Cs2SnHgBr6 (R-3)

The starting structure is a calculated one from the Open Quantum Materials Database.

Structure relaxed by HSE06 in our DFT code. Also run on that structure: G0W0@HSE06 (VASP). Relaxed separately: r2SCAN (our DFT code).

Computing times, on virtual CPUs of a shared AMD EPYC server
Method | k-points | One run
HSE06 (our DFT code) | 4×4×4 | 86 s on 4 CPUs
HSE06 (VASP) | 2×2×2 | not given
r2SCAN (our DFT code) | 4×4×4 | 68 s on 1 CPU
SCAN (VASP) | 4×4×4 | not given
mTASK (VASP) | 4×4×4 | not given
HISS (our DFT code) | 2×2×2 | 64 s on 1 CPU
G0W0@HSE06 (VASP) | 2×2×2 | not given
evGW0@r2SCAN (VASP) | 2×2×2 | not given
One run is the wall time to compute the 10-atom cell from scratch, at fixed geometry with those k-points, plus any analysis of its bands, orbitals and charges, which differs between methods. Semilocal runs correct the energies, forces and stresses of HSE06 (VASP) for a coarse k-mesh, and a single run's time leaves them out.

The G0W0@HSE06 gap is rough, as its basis and k-mesh aren't fully converged. Spin-orbit coupling is left out of the properties listed below, though the crystal holds Hg. The formation energy's elemental references include the Br2 molecule.

Band gap (eV): HSE06 gives 0.83, G0W0@HSE06 gives 1.31, r2SCAN gives 0.33
Formation energy (eV/atom): HSE06 gives −1.258, r2SCAN gives −1.383
Volume per atom (Å³): HSE06 gives 37.47, r2SCAN gives 37.05
Harmonic-mean hole mass (m_e): r2SCAN gives 0.45

In HSE06 the gap is indirect; the valence edge is mainly Br p and Sn s; the conduction edge is mainly Hg s and Sn p. The self-consistent evGW0@r2SCAN in the program VASP gives a band gap of 1.19 eV.

At 0 K, PBEsol in our DFT code finds a vibration that is very soft or unstable.

The crystal is trigonal (R-3). Its primitive cell in POSCAR format:
Cs2SnHgBr6
1.0
0 -4.6852 6.5698
4.0575 2.3426 6.5698
-4.0575 2.3426 6.5698
Br Sn Cs Hg
6 1 2 1
Direct
0.7545 0.2154 0.2763
0.2455 0.7846 0.7237
0.2763 0.7545 0.2154
0.7237 0.2455 0.7846
0.2154 0.2763 0.7545
0.7846 0.7237 0.2455
0.5 0.5 0.5
0.2497 0.2497 0.2497
0.7503 0.7503 0.7503
0 0 0

Sn has 6 Br at 2.92 Å; Hg has 6 Br at 2.82 Å.